Relaxed structures: Ge2Si3

In Ge2Si3, every Ge atom was replaced by C or Sn. Each began in the structure of Ge2Si3, and the atoms and the lattice relaxed within its symmetry.

C2Si3 (Imma), unstable to distortion according to a learned potential, relaxed in r2SCAN (VASP):
{"group": "Imma", "cell": {"a": 3.169, "b": 3.216, "c": 24.095}, "sites": [["C", "4e", 0, 0.25, 0.0191], ["C", "4e", 0, 0.25, 0.8269], ["Si", "4e", 0, 0.25, 0.2155], ["Si", "4e", 0, 0.25, 0.438], ["Si", "4e", 0, 0.25, 0.6292]]}

C2Si3 (Imma), unstable to distortion according to a learned potential, relaxed in PBEsol (VASP):
{"group": "Imma", "cell": {"a": 3.135, "b": 3.175, "c": 24.353}, "sites": [["C", "4e", 0, 0.25, 0.5774], ["C", "4e", 0, 0.25, 0.7679], ["Si", "4e", 0, 0.25, 0.1888], ["Si", "4e", 0, 0.25, 0.38], ["Si", "4e", 0, 0.25, 0.9656]]}

Sn2Si3 (Imma), relaxed in r2SCAN (VASP):
{"group": "Imma", "cell": {"a": 4.128, "b": 4.16, "c": 29.711}, "sites": [["Si", "4e", 0, 0.25, 0.1252], ["Si", "4e", 0, 0.25, 0.3321], ["Si", "4e", 0, 0.25, 0.5211], ["Sn", "4e", 0, 0.25, 0.7193], ["Sn", "4e", 0, 0.25, 0.9266]]}

Sn2Si3 (Imma), relaxed in PBEsol (VASP):
{"group": "Imma", "cell": {"a": 4.114, "b": 4.155, "c": 29.591}, "sites": [["Si", "4e", 0, 0.25, 0.1679], ["Si", "4e", 0, 0.25, 0.3748], ["Si", "4e", 0, 0.25, 0.9791], ["Sn", "4e", 0, 0.25, 0.5734], ["Sn", "4e", 0, 0.25, 0.7808]]}

Sn2Si3 (Imma), held on the lattice of Ge2Si3, relaxed in r2SCAN (VASP):
{"group": "Imma", "cell": {"a": 3.909, "b": 3.911, "c": 27.564}, "sites": [["Si", "4e", 0, 0.25, 0.1257], ["Si", "4e", 0, 0.25, 0.333], ["Si", "4e", 0, 0.25, 0.5205], ["Sn", "4e", 0, 0.25, 0.7189], ["Sn", "4e", 0, 0.25, 0.9268]]}

Sn2Si3 (Imma), held on the lattice of Ge2Si3, relaxed in PBEsol (VASP):
{"group": "Imma", "cell": {"a": 3.907, "b": 3.909, "c": 27.517}, "sites": [["Si", "4e", 0, 0.25, 0.1669], ["Si", "4e", 0, 0.25, 0.3743], ["Si", "4e", 0, 0.25, 0.9795], ["Sn", "4e", 0, 0.25, 0.5731], ["Sn", "4e", 0, 0.25, 0.7812]]}
